Relaxed structures: WMoSe4

In WMoSe4, one Se atom in 16 (next to 2 Mo and 1 W) was replaced by P, S or I. All runs used one cell of 24 atoms, in which the atoms and the lattice relaxed.

P substituting for Se (next to 2 Mo and 1 W) in WMoSe4 (Pmma), 1 in 16, relaxed in PBE+D3(BJ) (VASP):
24
Lattice="0 6.5668 0 -0.0007 -3.2834 -5.69 -12.5378 0 -0.0015" pbc="T T T"
Mo -9.366 -1.644 -4.739
Se -4.846 -1.646 -4.748
Se -1.511 -1.634 -4.741
Mo -9.366 1.644 -4.739
Se -4.846 1.646 -4.748
Se -1.511 1.634 -4.741
Se -11.046 0 -3.795
Se -7.701 0 -3.795
W -3.187 0 -3.79
Se -11.053 3.283 -3.8
Se -7.693 3.283 -3.78
W -3.189 3.283 -3.766
W -9.367 0 -1.899
Se -4.849 0 -1.892
Se -1.507 0 -1.906
W -9.382 3.283 -1.902
P -4.7 3.283 -1.897
Se -1.478 3.283 -1.896
Se -7.694 1.654 -0.954
Mo -3.186 1.66 -0.966
Se -7.694 4.912 -0.954
Mo -3.186 4.907 -0.966
Se -11.051 1.638 -0.944
Se -11.051 4.929 -0.944

S substituting for Se (next to 2 Mo and 1 W) in WMoSe4 (Pmma), 1 in 16, relaxed in PBE+D3(BJ) (VASP):
24
Lattice="0 6.5439 0 -0.0006 -3.272 -5.6671 -12.7302 0 -0.0014" pbc="T T T"
Mo -9.543 -1.637 -4.719
Se -4.884 -1.637 -4.726
Se -1.526 -1.639 -4.726
Mo -9.543 1.637 -4.719
Se -4.884 1.637 -4.726
Se -1.526 1.639 -4.726
Se -11.227 0 -3.781
Se -7.862 0 -3.781
W -3.203 0 -3.772
Se -11.228 3.272 -3.782
Se -7.859 3.272 -3.777
W -3.204 3.272 -3.753
W -9.542 0 -1.894
Se -4.885 0 -1.886
Se -1.523 0 -1.885
W -9.547 3.272 -1.895
S -4.721 3.272 -1.891
Se -1.489 3.272 -1.888
Mo -3.202 1.653 -0.96
Mo -3.202 4.891 -0.96
Se -11.226 1.635 -0.942
Se -7.86 1.64 -0.945
Se -11.226 4.909 -0.942
Se -7.86 4.904 -0.945

I substituting for Se (next to 2 Mo and 1 W) in WMoSe4 (Pmma), 1 in 16, relaxed in PBE+D3(BJ) (VASP):
24
Lattice="0 6.5755 0 0.0005 -3.2877 -5.6955 -12.8774 0 0.0011" pbc="T T T"
Mo -9.683 -1.641 -4.735
Se -4.858 -1.644 -4.746
Se -1.481 -1.647 -4.75
Mo -9.683 1.641 -4.735
Se -4.858 1.644 -4.746
Se -1.481 1.647 -4.75
Se -11.365 0 -3.796
Se -7.992 0 -3.795
W -3.174 0 -3.791
Se -11.361 3.288 -3.793
Se -8.001 3.288 -3.805
W -3.163 3.288 -3.825
W -9.683 0 -1.906
Se -4.872 0 -1.907
Se -1.474 0 -1.896
W -9.674 3.288 -1.903
I -5.139 3.288 -1.905
Se -1.523 3.288 -1.894
Se -11.357 1.646 -0.946
Se -8.006 1.635 -0.939
Mo -3.166 1.607 -0.941
Se -11.357 4.93 -0.946
Se -8.006 4.94 -0.939
Mo -3.166 4.968 -0.941
